Computed properties of Ti2Co2SiGe (P21/m)

Ti2Co2SiGe was built from TiCoSi (Pnma) by making a 2 + 2 superlattice of Si and Ge (001) planes.

The geometry is from r2SCAN (our DFT code, 500 eV cutoff) under symmetry constraints. Values from the hybrid HSE06 (our DFT code), PBEsol (our DFT code) and the machine-learned potential PET-OMat-S follow a separate relaxation.

Computing times, on virtual CPUs of a shared AMD EPYC server
Method | k-points | One run
r2SCAN (our DFT code) | 9×5×5 | 1.9 min on 1 CPU
r2SCAN (VASP) | 9×5×5 | not given
PBEsol (our DFT code) | 9×5×5 | 73 s on 1 CPU
rSCAN (VASP) | 9×5×5 | not given
HSE06 (our DFT code) | 9×5×5 | 90 s on 8 CPUs
HSEsol (our DFT code) | 9×5×5 | 91 s on 8 CPUs
PET-OMat-S | n/a | under 1 s on 1 CPU
One run is the wall time to compute the 12-atom cell from scratch, at fixed geometry with those k-points, plus any analysis of its bands, orbitals and charges, which differs between methods.

The properties listed below are for a state with no moment on Co. HSE06 tends to make a metal's bands too wide and its moments too large, so a GGA is often nearer to measurement. The density of states is a broadened average over interpolated bands, and can be 20% or more from the value at the Fermi level itself. The k-mesh alone can make changes of about 3% in the density of states, so its trend here is hardly resolved.

data_Ti2Co2SiGe
_symmetry_space_group_name_H-M 'P21/m'
_symmetry_Int_Tables_number 11
_cell_length_a 6.149
_cell_length_b 3.728
_cell_length_c 6.898
_cell_angle_alpha 90
_cell_angle_beta 90.47
_cell_angle_gamma 90
loop_
_atom_site_label
_atom_site_fract_x
_atom_site_fract_y
_atom_site_fract_z
Ge1 0.2347 0.75 0.3877
Si1 0.2707 0.25 0.8925
Ti1 0.5175 0.25 0.2979
Ti2 0.0106 0.25 0.1942
Co1 0.3609 0.75 0.0611
Co2 0.1436 0.25 0.5756

At 0 K, PET-OMat-S finds no imaginary vibration in a supercell of 24 atoms.

Property | r2SCAN | HSE06 | PBEsol | PET-OMat-S
Formation energy (eV/atom) | −0.672 | −0.567 | −0.790 | −0.721
Volume per atom (Å³) | 13.18 | 13.02 | 12.99 | 13.45
Bulk modulus (GPa) | n/a | n/a | n/a | 167
Density of states within 0.4 eV of E_F (states/eV per atom) | 0.71 | 0.46 | 0.77 | n/a

It has no band gap in r2SCAN, and the states at the Fermi level are mainly Ti d and Co d. It has none in HSE06 or HSEsol either.